Relaxed structures: InGaP2

One point defect at a time was put into InGaP2: Ga vacancy (site 1 of 3); P interstitial. The perfect cell has 36 atoms. Its lattice was held, and the atoms relaxed.

A neutral Ga vacancy (site 1 of 3) in InGaP2 (Cm), 36-atom cell, spin-polarized, relaxed in PBE (VASP):
35
Lattice="7.5136 -6.059 0 -7.5136 -6.059 0 2.6212 0 -9.3188" pbc="T T T"
P 5.926 -8.074 -8.404
P -1.707 -6.059 -8.438
P 5.926 -4.044 -8.404
P 2.461 -10.069 -7.759
P 2.461 -2.049 -7.759
P 2.404 -6.059 -7.616
Ga 3.74 -8.026 -7.274
Ga -3.815 -6.059 -7.321
Ga 3.74 -4.092 -7.274
Ga 0.242 -10.072 -6.758
Ga 0.242 -2.046 -6.758
P 0.089 -8.037 -5.54
P 7.582 -6.059 -5.455
P 0.089 -4.081 -5.54
P -3.45 -6.059 -4.959
P 4.075 -8.094 -4.921
P 4.075 -4.024 -4.921
In -2.078 -8.061 -4.209
In 5.367 -6.059 -4.178
In -2.078 -4.057 -4.209
In 1.839 -8.071 -3.686
In 1.839 -4.047 -3.686
In -5.628 -6.059 -3.647
P 1.701 -10.095 -2.099
P 1.69 -6.059 -2.088
P 1.701 -2.023 -2.099
P -1.968 -8.052 -1.624
P 5.549 -6.059 -1.62
P -1.968 -4.065 -1.624
In -0.589 -10.085 -0.948
In -0.589 -2.033 -0.948
In -0.579 -6.059 -0.813
Ga 3.444 -6.059 -0.458
Ga -4.066 -8.072 -0.435
Ga -4.066 -4.046 -0.435

A neutral P interstitial in InGaP2 (Cm), 36-atom cell, spin-polarized, relaxed in PBE (VASP):
37
Lattice="7.5136 -6.059 0 -7.5136 -6.059 0 2.6212 0 -9.3188" pbc="T T T"
P 5.852 -8.114 -8.393
P -1.662 -6.092 -8.393
P 5.848 -4.073 -8.417
P 2.412 -10.133 -7.817
P 2.412 -6.112 -7.802
P 2.412 -2.035 -7.803
Ga 3.669 -8.122 -7.297
Ga -3.846 -6.085 -7.297
Ga 3.645 -4.074 -7.299
Ga 0.198 -6.262 -6.863
Ga 0.198 -1.884 -6.864
Ga 0.185 -10.131 -6.839
P -0.005 -8.225 -5.512
P 7.508 -5.979 -5.513
P 3.949 -8.095 -4.959
P -3.567 -6.115 -4.96
P 3.982 -4.075 -4.964
P -0.098 -5.159 -4.848
P -0.098 -2.983 -4.847
In -2.209 -8.107 -4.23
In 5.305 -6.102 -4.231
In -2.429 -4.077 -4.008
In 1.767 -8.092 -3.671
In -5.748 -6.116 -3.67
In 1.963 -4.075 -3.477
P 1.68 -10.133 -2.119
P 1.7 -6.137 -2.029
P 1.7 -2.012 -2.03
P -2.025 -8.119 -1.662
P 5.489 -6.087 -1.663
P -2.039 -4.074 -1.519
In -0.619 -10.133 -1.007
In -0.626 -6.114 -0.995
In -0.627 -2.034 -0.996
Ga -4.093 -8.091 -0.425
Ga 3.421 -6.115 -0.425
Ga -4.142 -4.074 -0.417
